Relaxed structures: Li2Ti3O7

In Li2Ti3O7, one Ti atom in 12 (site 3 of 3) was replaced by Nb, In or Ta. All runs used one cell of 48 atoms, in which the atoms and the lattice relaxed.

Li2Ti3O7 (P21/m), relaxed in r2SCAN:
{"group": "P2_1/m", "cell": {"a": 7.535, "b": 3.728, "c": 9.362, "beta": 97.36}, "sites": [["Li", "2e", 0.0743, 0.75, 0.094], ["Li", "2e", 0.0997, 0.25, 0.3251], ["O", "2e", 0.0092, 0.75, 0.8756], ["O", "2e", 0.1464, 0.75, 0.6289], ["O", "2e", 0.2434, 0.75, 0.3364], ["O", "2e", 0.304, 0.25, 0.8358], ["O", "2e", 0.3208, 0.75, 0.0509], ["O", "2e", 0.4055, 0.25, 0.5487], ["O", "2e", 0.4928, 0.75, 0.7426], ["Ti", "2e", 0.2343, 0.75, 0.8415], ["Ti", "2e", 0.3348, 0.75, 0.5322], ["Ti", "2e", 0.4475, 0.75, 0.221]]}

Li2Ti3O7 (P21/m), relaxed in PBEsol:
{"group": "P2_1/m", "cell": {"a": 7.519, "b": 3.726, "c": 9.318, "beta": 97.42}, "sites": [["Li", "2e", 0.0754, 0.75, 0.0947], ["Li", "2e", 0.1005, 0.25, 0.3259], ["O", "2e", 0.0089, 0.75, 0.8754], ["O", "2e", 0.1461, 0.75, 0.6279], ["O", "2e", 0.2439, 0.75, 0.3356], ["O", "2e", 0.3031, 0.25, 0.8349], ["O", "2e", 0.3226, 0.75, 0.0498], ["O", "2e", 0.4052, 0.25, 0.5483], ["O", "2e", 0.4926, 0.75, 0.742], ["Ti", "2e", 0.2343, 0.75, 0.8407], ["Ti", "2e", 0.3357, 0.75, 0.5321], ["Ti", "2e", 0.4488, 0.75, 0.2213]]}

Nb substituting for Ti (site 3 of 3) in Li2Ti3O7 (P21/m), 1 in 12, spin-polarized, relaxed in r2SCAN:
48
Lattice="0 -7.4931 0 7.559 0 0.0171 -1.2032 3.7465 9.3155" pbc="T T T"
O 2.3 -4.683 0.446
O 2.361 -0.937 0.476
Li 0.368 -4.683 0.777
Li 0.458 -0.937 0.872
O 7.363 -6.554 1.174
O 7.363 -2.813 1.174
Ti 5.629 -6.576 1.48
O 5.094 -4.683 1.543
Ti 5.629 -2.791 1.48
O 5.104 -0.937 1.543
Nb 3.098 -4.683 2.061
Ti 3.138 -0.937 2.066
O 3.537 -2.801 2.407
O 3.537 0.927 2.407
Li 0.35 -2.803 3.058
Li 0.35 0.93 3.058
O 1.437 -4.683 3.183
O 1.448 -0.937 3.154
O 6.001 -2.807 3.469
O 6.001 0.933 3.469
O 3.964 -4.683 4.206
O 3.964 -0.937 4.227
Ti 4.48 -2.808 4.399
Ti 4.48 0.934 4.399
Ti 1.924 -0.937 4.949
Ti 1.894 -4.683 5.043
O 2.422 -2.808 5.122
O 2.422 0.935 5.122
O 0.353 -0.937 5.835
O 0.342 -4.683 5.876
O 4.929 -2.818 6.199
O 4.929 0.944 6.199
Li 6.003 -4.683 6.321
Li 5.974 -0.937 6.284
O 2.809 -4.683 6.947
O 2.823 -0.937 6.939
Ti 3.22 -2.802 7.28
Ti 3.22 0.928 7.28
Ti 0.727 -0.937 7.75
O 1.274 -2.799 7.792
O 1.274 0.926 7.792
Ti 0.763 2.81 7.887
O -1.008 -0.937 8.115
O -0.984 2.81 8.165
Li 5.896 -2.821 8.418
Li 5.896 0.948 8.418
O 3.992 -2.806 8.863
O 3.992 0.933 8.863

Nb substituting for Ti (site 3 of 3) in Li2Ti3O7 (P21/m), 1 in 12, spin-polarized, relaxed in PBEsol:
48
Lattice="0 -7.4828 0 7.5435 0 0.0132 -1.2056 3.7414 9.2829" pbc="T T T"
O 2.311 -4.677 0.439
O 2.373 -0.935 0.472
Li 0.371 -4.677 0.782
Li 0.461 -0.935 0.869
O 7.349 -6.546 1.17
O 7.349 -2.807 1.17
Ti 5.614 -6.567 1.48
O 5.079 -4.677 1.542
Ti 5.614 -2.786 1.48
O 5.086 -0.935 1.541
Nb 3.091 -4.677 2.066
Ti 3.126 -0.935 2.064
O 3.527 -2.795 2.384
O 3.527 0.924 2.384
Li 0.349 -2.793 3.053
O 1.459 -0.935 3.132
Li 0.349 0.922 3.053
O 1.438 -4.677 3.162
O 5.984 -2.802 3.46
O 5.984 0.931 3.46
O 3.952 -4.677 4.185
O 3.956 -0.935 4.212
Ti 4.46 -2.802 4.381
Ti 4.46 0.932 4.381
Ti 1.925 -0.935 4.942
Ti 1.897 -4.677 5.033
O 2.412 -2.806 5.092
O 2.412 0.935 5.092
O 0.337 -4.677 5.844
O 0.348 -0.935 5.803
O 4.91 -2.816 6.179
O 4.91 0.945 6.179
Li 5.984 -4.677 6.291
Li 5.96 -0.935 6.253
O 2.798 -4.677 6.918
O 2.811 -0.935 6.909
Ti 3.209 -2.798 7.25
Ti 3.209 0.927 7.25
Ti 0.726 -0.935 7.723
O 1.266 -2.797 7.758
O 1.266 0.926 7.758
Ti 0.762 2.806 7.849
O -1.01 -0.935 8.087
O -0.985 2.806 8.135
Li 5.878 -2.817 8.387
Li 5.878 0.946 8.387
O 3.969 -2.802 8.833
O 3.969 0.931 8.833

In substituting for Ti (site 3 of 3) in Li2Ti3O7 (P21/m), 1 in 12, spin-polarized, relaxed in r2SCAN:
48
Lattice="0 -7.4925 0 7.5672 0 0.0564 -1.1564 3.7462 9.3492" pbc="T T T"
O 2.264 -4.683 0.266
O 2.396 -0.937 0.49
Li 0.308 -4.683 0.705
Li 0.469 -0.937 0.906
O 7.396 -6.55 1.204
O 7.396 -2.815 1.204
Ti 5.66 -6.553 1.538
Ti 5.66 -2.813 1.538
O 5.15 -0.937 1.548
O 5.233 -4.683 1.551
In 3.105 -4.683 2.147
Ti 3.194 -0.937 2.06
O 3.636 -2.726 2.478
O 3.636 0.853 2.478
Li 0.374 -2.872 3.066
Li 0.374 0.999 3.066
O 1.529 -0.937 3.158
O 1.31 -4.683 3.302
O 6.053 -2.798 3.532
O 6.053 0.925 3.532
O 3.997 -4.683 4.308
O 4.027 -0.937 4.348
Ti 4.519 -2.814 4.432
Ti 4.519 0.941 4.432
Ti 1.985 -0.937 4.95
Ti 1.899 -4.683 5.05
O 2.443 -2.813 5.177
O 2.443 0.94 5.177
O 0.377 -0.937 5.79
O 0.376 -4.683 5.978
O 4.942 -2.836 6.272
Li 5.96 -0.937 6.29
O 4.942 0.963 6.272
Li 6.025 -4.683 6.403
O 2.833 -4.683 7.036
O 2.847 -0.937 6.971
Ti 3.276 -2.801 7.34
Ti 3.276 0.928 7.34
Ti 0.709 -0.937 7.684
O 1.282 -2.784 7.858
O 1.282 0.91 7.858
Ti 0.787 2.81 7.927
O 6.541 -0.937 8.119
O -0.952 2.81 8.228
Li 5.925 -2.824 8.473
Li 5.925 0.951 8.473
O 4.022 -2.802 8.919
O 4.022 0.929 8.919

In substituting for Ti (site 3 of 3) in Li2Ti3O7 (P21/m), 1 in 12, spin-polarized, relaxed in PBEsol:
48
Lattice="0 -7.4955 0 7.5644 0 0.0494 -1.1642 3.7478 9.2855" pbc="T T T"
O 2.249 -4.685 0.235
O 2.41 -0.937 0.475
Li 0.324 -4.685 0.704
Li 0.475 -0.937 0.911
O 7.388 -6.559 1.193
O 7.388 -2.81 1.193
Ti 5.655 -6.556 1.532
O 5.238 -4.685 1.544
Ti 5.655 -2.814 1.532
O 5.146 -0.937 1.551
In 3.098 -4.685 2.078
Ti 3.201 -0.937 2.057
O 3.636 -2.731 2.468
O 3.636 0.857 2.468
Li 0.38 -2.871 3.055
O 1.538 -0.937 3.132
Li 0.38 0.997 3.055
O 1.319 -4.685 3.267
O 6.051 -2.801 3.519
O 6.051 0.927 3.519
O 3.994 -4.685 4.29
O 4.029 -0.937 4.315
Ti 4.505 -2.816 4.391
Ti 4.505 0.942 4.391
Ti 1.979 -0.937 4.934
Ti 1.923 -4.685 5.005
O 2.438 -2.815 5.143
O 2.438 0.941 5.143
O 0.375 -0.937 5.746
O 0.382 -4.685 5.928
O 4.93 -2.839 6.236
Li 5.968 -0.937 6.215
O 4.93 0.965 6.236
Li 6.015 -4.685 6.336
O 2.838 -0.937 6.923
O 2.833 -4.685 6.982
Ti 3.272 -2.803 7.275
Ti 3.272 0.929 7.275
Ti 0.694 -0.937 7.677
O 1.264 -2.797 7.774
O 1.264 0.923 7.774
Ti 0.774 2.811 7.866
O 6.511 -0.937 8.048
O -0.964 2.811 8.168
Li 5.899 -2.824 8.399
Li 5.899 0.95 8.399
O 3.992 -2.807 8.867
O 3.992 0.933 8.867

Ta substituting for Ti (site 3 of 3) in Li2Ti3O7 (P21/m), 1 in 12, spin-polarized, relaxed in r2SCAN:
48
Lattice="0 -7.4947 0 7.5623 0 0.0159 -1.2052 3.7474 9.3327" pbc="T T T"
O 2.309 -4.684 0.46
O 2.361 -0.937 0.488
Li 0.376 -4.684 0.781
Li 0.448 -0.937 0.862
O 7.363 -6.559 1.174
O 7.363 -2.81 1.174
Ti 5.624 -6.583 1.473
O 5.064 -4.684 1.542
Ti 5.624 -2.786 1.473
O 5.079 -0.937 1.55
Ta 3.102 -4.684 2.095
Ti 3.114 -0.937 2.074
O 3.522 -2.804 2.396
O 3.522 0.93 2.396
Li 0.335 -2.798 3.057
Li 0.335 0.924 3.057
O 1.447 -4.684 3.176
O 1.457 -0.937 3.159
O 5.996 -2.809 3.471
O 5.996 0.936 3.471
O 3.957 -4.684 4.184
O 3.966 -0.937 4.228
Ti 4.487 -2.801 4.41
Ti 4.487 0.928 4.41
Ti 1.925 -0.937 4.976
Ti 1.903 -4.684 5.069
O 2.425 -2.813 5.128
O 2.425 0.939 5.128
O 0.345 -4.684 5.88
O 0.361 -0.937 5.853
O 4.937 -2.824 6.204
O 4.937 0.95 6.204
Li 6.008 -4.684 6.337
Li 5.996 -0.937 6.303
O 2.808 -4.684 6.952
O 2.825 -0.937 6.95
Ti 3.226 -2.802 7.289
Ti 3.226 0.928 7.289
O 1.279 -2.804 7.812
Ti 0.738 -0.937 7.793
O 1.279 0.93 7.812
Ti 0.767 2.811 7.898
O -1.002 -0.937 8.136
O -0.98 2.811 8.178
Li 5.905 -2.82 8.44
Li 5.905 0.946 8.44
O 3.999 -2.81 8.867
O 3.999 0.936 8.867

Ta substituting for Ti (site 3 of 3) in Li2Ti3O7 (P21/m), 1 in 12, spin-polarized, relaxed in PBEsol:
48
Lattice="0 -7.4906 0 7.5442 0 0.0106 -1.2089 3.7453 9.2853" pbc="T T T"
O 2.315 -4.682 0.444
O 2.37 -0.936 0.475
Li 0.38 -4.682 0.783
Li 0.455 -0.936 0.861
O 7.348 -6.556 1.165
O 7.348 -2.807 1.165
Ti 5.612 -6.58 1.471
O 5.064 -4.682 1.536
Ti 5.612 -2.783 1.471
O 5.077 -0.936 1.543
Ta 3.103 -4.682 2.086
Ti 3.109 -0.936 2.066
O 3.519 -2.798 2.383
O 3.519 0.926 2.383
Li 0.342 -2.797 3.051
O 1.461 -0.936 3.133
Li 0.342 0.925 3.051
O 1.443 -4.682 3.154
O 5.981 -2.809 3.454
O 5.981 0.937 3.454
O 3.948 -4.682 4.164
O 3.96 -0.936 4.211
Ti 4.463 -2.799 4.382
Ti 4.463 0.927 4.382
Ti 1.9 -4.682 5.044
Ti 1.923 -0.936 4.955
O 2.414 -2.812 5.095
O 2.414 0.939 5.095
O 0.334 -4.682 5.839
O 0.35 -0.936 5.809
O 4.911 -2.823 6.178
O 4.911 0.951 6.178
Li 5.983 -4.682 6.291
Li 5.971 -0.936 6.257
O 2.793 -4.682 6.919
O 2.807 -0.936 6.913
Ti 3.206 -2.801 7.246
Ti 3.206 0.928 7.246
Ti 0.73 -0.936 7.747
O 1.264 -2.802 7.761
O 1.264 0.93 7.761
Ti 0.759 2.809 7.846
O -1.01 -0.936 8.091
O -0.988 2.809 8.134
Li 5.878 -2.818 8.383
Li 5.878 0.945 8.383
O 3.968 -2.807 8.83
O 3.968 0.934 8.83
